Relaxed structures: HfO2

In HfO2, every Hf atom was replaced by Si or Mo. Each began in the structure of HfO2, and the atoms and the lattice relaxed within its symmetry.

MoO2 (P42/mnm), held on the lattice of HfO2, relaxed in PBEsol (VASP):
{"group": "P4_2/mnm", "cell": {"a": 4.811, "c": 3.198}, "sites": [["Mo", "2a", 0, 0, 0], ["O", "4f", 0.2035, 0.7965, 0.5]]}
